Relaxed structures: Sc8Ta

Films of Sc8Ta with (001) faces were cut to different thicknesses. Each has the bulk's composition, and bare surfaces. The in-plane lattice was held at the bulk's, and all atoms relaxed.

Sc8Ta (I4/mmm), relaxed in PBEsol:
{"group": "I4/mmm", "cell": {"a": 9.507, "c": 4.485}, "sites": [["Sc", "8h", 0.1578, 0.1578, 0.5], ["Sc", "8i", 0, 0.3234, 0], ["Ta", "2a", 0, 0, 0]]}

Sc8Ta (I4/mmm), relaxed in r2SCAN+SOC:
{"group": "I4/mmm", "cell": {"a": 9.69, "c": 4.561}, "sites": [["Sc", "8h", 0.1571, 0.1571, 0.5], ["Sc", "8i", 0, 0.3224, 0], ["Ta", "2a", 0, 0, 0]]}

The (001) surface of Sc8Ta (I4/mmm), 4.5 Å film, relaxed in r2SCAN:
18
Lattice="9.6828 0 0 0 9.6828 0 0 0 15.2427" pbc="T T F"
Sc 1.604 1.604 6.48
Sc 8.078 1.604 6.48
Sc 1.604 8.078 6.48
Sc 8.078 8.078 6.48
Sc 4.841 1.856 6.599
Sc 1.856 4.841 6.599
Sc 7.827 4.841 6.599
Sc 4.841 7.827 6.599
Ta 4.841 4.841 7.069
Ta 0 0 8.174
Sc 2.986 0 8.644
Sc 6.697 0 8.644
Sc 0 2.986 8.644
Sc 0 6.697 8.644
Sc 3.237 3.237 8.763
Sc 6.446 3.237 8.763
Sc 3.237 6.446 8.763
Sc 6.446 6.446 8.763

The (001) surface of Sc8Ta (I4/mmm), 4.5 Å film, relaxed in PBEsol:
18
Lattice="9.507 0 0 0 9.507 0 0 0 15.2427" pbc="T T F"
Sc 1.583 1.583 6.454
Sc 7.924 1.583 6.454
Sc 1.583 7.924 6.454
Sc 7.924 7.924 6.454
Sc 4.754 1.804 6.632
Sc 1.804 4.754 6.632
Sc 7.703 4.754 6.632
Sc 4.754 7.703 6.632
Ta 4.754 4.754 7.105
Ta 0 0 8.138
Sc 2.949 0 8.61
Sc 6.558 0 8.61
Sc 0 2.949 8.61
Sc 0 6.558 8.61
Sc 3.171 3.171 8.789
Sc 6.336 3.171 8.789
Sc 3.171 6.336 8.789
Sc 6.336 6.336 8.789

The (001) surface of Sc8Ta (I4/mmm), 4.5 Å film, relaxed in r2SCAN+SOC:
18
Lattice="9.6891 0 0 0 9.6891 0 0 0 15.2427" pbc="T T F"
Sc 1.605 1.605 6.479
Sc 8.084 1.605 6.479
Sc 1.605 8.084 6.479
Sc 8.084 8.084 6.479
Sc 4.845 1.854 6.602
Sc 1.854 4.845 6.602
Sc 7.835 4.845 6.602
Sc 4.845 7.835 6.602
Ta 4.845 4.845 7.07
Ta 0 0 8.173
Sc 2.99 0 8.641
Sc 6.699 0 8.641
Sc 0 2.99 8.641
Sc 0 6.699 8.641
Sc 3.239 3.239 8.763
Sc 6.45 3.239 8.763
Sc 3.239 6.45 8.763
Sc 6.45 6.45 8.763

The (001) surface of Sc8Ta (I4/mmm), 6.7 Å film, relaxed in r2SCAN:
27
Lattice="9.6828 0 0 0 9.6828 0 0 0 17.4855" pbc="T T F"
Sc 4.841 1.923 6.426
Sc 1.923 4.841 6.426
Sc 7.76 4.841 6.426
Sc 4.841 7.76 6.426
Sc 1.549 1.549 6.706
Sc 8.134 1.549 6.706
Sc 1.549 8.134 6.706
Sc 8.134 8.134 6.706
Ta 4.841 4.841 6.886
Ta 0 0 8.743
Sc 3.248 0 8.743
Sc 6.434 0 8.743
Sc 0 3.248 8.743
Sc 3.293 3.293 8.743
Sc 6.39 3.293 8.743
Sc 0 6.434 8.743
Sc 3.293 6.39 8.743
Sc 6.39 6.39 8.743
Ta 4.841 4.841 10.599
Sc 1.549 1.549 10.779
Sc 8.134 1.549 10.779
Sc 1.549 8.134 10.779
Sc 8.134 8.134 10.779
Sc 4.841 1.923 11.059
Sc 1.923 4.841 11.059
Sc 7.76 4.841 11.059
Sc 4.841 7.76 11.059

The (001) surface of Sc8Ta (I4/mmm), 6.7 Å film, relaxed in PBEsol:
27
Lattice="9.507 0 0 0 9.507 0 0 0 17.4855" pbc="T T F"
Sc 4.754 1.863 6.458
Sc 1.863 4.754 6.458
Sc 7.644 4.754 6.458
Sc 4.754 7.644 6.458
Sc 1.521 1.521 6.694
Sc 7.986 1.521 6.694
Sc 1.521 7.986 6.694
Sc 7.986 7.986 6.694
Ta 4.754 4.754 6.969
Ta 0 0 8.743
Sc 3.175 0 8.743
Sc 6.332 0 8.743
Sc 0 3.175 8.743
Sc 3.197 3.197 8.743
Sc 6.31 3.197 8.743
Sc 0 6.332 8.743
Sc 3.197 6.31 8.743
Sc 6.31 6.31 8.743
Ta 4.754 4.754 10.516
Sc 1.521 1.521 10.792
Sc 7.986 1.521 10.792
Sc 1.521 7.986 10.792
Sc 7.986 7.986 10.792
Sc 4.754 1.863 11.027
Sc 1.863 4.754 11.027
Sc 7.644 4.754 11.027
Sc 4.754 7.644 11.027

The (001) surface of Sc8Ta (I4/mmm), 6.7 Å film, relaxed in r2SCAN+SOC:
27
Lattice="9.6891 0 0 0 9.6891 0 0 0 17.4855" pbc="T T F"
Sc 4.845 1.923 6.427
Sc 1.923 4.845 6.427
Sc 7.766 4.845 6.427
Sc 4.845 7.766 6.427
Sc 1.549 1.549 6.706
Sc 8.14 1.549 6.706
Sc 1.549 8.14 6.706
Sc 8.14 8.14 6.706
Ta 4.845 4.845 6.884
Ta 0 0 8.743
Sc 3.248 0 8.743
Sc 6.441 0 8.743
Sc 0 3.248 8.743
Sc 3.295 3.295 8.743
Sc 6.394 3.295 8.743
Sc 0 6.441 8.743
Sc 3.295 6.394 8.743
Sc 6.394 6.394 8.743
Ta 4.845 4.845 10.602
Sc 1.549 1.549 10.78
Sc 8.14 1.549 10.78
Sc 1.549 8.14 10.78
Sc 8.14 8.14 10.78
Sc 4.845 1.923 11.058
Sc 1.923 4.845 11.058
Sc 7.766 4.845 11.058
Sc 4.845 7.766 11.058

The (001) surface of Sc8Ta (I4/mmm), 9.0 Å film, relaxed in r2SCAN:
36
Lattice="9.6828 0 0 0 9.6828 0 0 0 19.7282" pbc="T T F"
Sc 4.841 2.026 6.443
Sc 2.026 4.841 6.443
Sc 7.656 4.841 6.443
Sc 4.841 7.656 6.443
Sc 1.567 1.567 6.572
Sc 8.116 1.567 6.572
Sc 1.567 8.116 6.572
Sc 8.116 8.116 6.572
Ta 4.841 4.841 6.982
Ta 0 0 8.532
Sc 3.205 0 8.572
Sc 6.478 0 8.572
Sc 0 3.205 8.572
Sc 0 6.478 8.572
Sc 3.298 3.298 8.823
Sc 6.385 3.298 8.823
Sc 3.298 6.385 8.823
Sc 6.385 6.385 8.823
Sc 1.543 1.543 10.905
Sc 8.139 1.543 10.905
Sc 1.543 8.139 10.905
Sc 8.139 8.139 10.905
Sc 4.841 1.636 11.157
Sc 1.636 4.841 11.157
Ta 4.841 4.841 11.197
Sc 8.047 4.841 11.157
Sc 4.841 8.047 11.157
Ta 0 0 12.746
Sc 3.274 3.274 13.156
Sc 6.409 3.274 13.156
Sc 3.274 6.409 13.156
Sc 6.409 6.409 13.156
Sc 2.815 0 13.285
Sc 6.868 0 13.285
Sc 0 2.815 13.285
Sc 0 6.868 13.285

The (001) surface of Sc8Ta (I4/mmm), 9.0 Å film, relaxed in PBEsol:
36
Lattice="9.507 0 0 0 9.507 0 0 0 19.7282" pbc="T T F"
Sc 4.754 1.922 6.511
Sc 1.922 4.754 6.511
Sc 7.585 4.754 6.511
Sc 4.754 7.585 6.511
Sc 1.545 1.545 6.603
Sc 7.962 1.545 6.603
Sc 1.545 7.962 6.603
Sc 7.962 7.962 6.603
Ta 4.754 4.754 7.024
Ta 0 0 8.541
Sc 3.14 0 8.608
Sc 6.367 0 8.608
Sc 0 3.14 8.608
Sc 0 6.367 8.608
Sc 3.226 3.226 8.829
Sc 6.281 3.226 8.829
Sc 3.226 6.281 8.829
Sc 6.281 6.281 8.829
Sc 1.527 1.527 10.899
Sc 7.98 1.527 10.899
Sc 1.527 7.98 10.899
Sc 7.98 7.98 10.899
Sc 4.754 1.614 11.12
Sc 1.614 4.754 11.12
Sc 7.893 4.754 11.12
Sc 4.754 7.893 11.12
Ta 4.754 4.754 11.188
Ta 0 0 12.704
Sc 3.208 3.208 13.125
Sc 6.299 3.208 13.125
Sc 3.208 6.299 13.125
Sc 6.299 6.299 13.125
Sc 2.832 0 13.218
Sc 6.675 0 13.218
Sc 0 2.832 13.218
Sc 0 6.675 13.218

The (001) surface of Sc8Ta (I4/mmm), 9.0 Å film, relaxed in r2SCAN+SOC:
36
Lattice="9.6891 0 0 0 9.6891 0 0 0 19.7282" pbc="T T F"
Sc 4.845 2.019 6.448
Sc 2.019 4.845 6.448
Sc 7.671 4.845 6.448
Sc 4.845 7.671 6.448
Sc 1.567 1.567 6.58
Sc 8.122 1.567 6.58
Sc 1.567 8.122 6.58
Sc 8.122 8.122 6.58
Ta 4.845 4.845 6.979
Ta 0 0 8.542
Sc 3.206 0 8.578
Sc 6.483 0 8.578
Sc 0 3.206 8.578
Sc 0 6.483 8.578
Sc 3.3 3.3 8.82
Sc 6.389 3.3 8.82
Sc 3.3 6.389 8.82
Sc 6.389 6.389 8.82
Sc 1.545 1.545 10.908
Sc 8.144 1.545 10.908
Sc 1.545 8.144 10.908
Sc 8.144 8.144 10.908
Sc 4.845 1.638 11.15
Sc 1.638 4.845 11.15
Ta 4.845 4.845 11.187
Sc 8.051 4.845 11.15
Sc 4.845 8.051 11.15
Ta 0 0 12.749
Sc 3.278 3.278 13.149
Sc 6.411 3.278 13.149
Sc 3.278 6.411 13.149
Sc 6.411 6.411 13.149
Sc 2.826 0 13.28
Sc 6.863 0 13.28
Sc 0 2.826 13.28
Sc 0 6.863 13.28
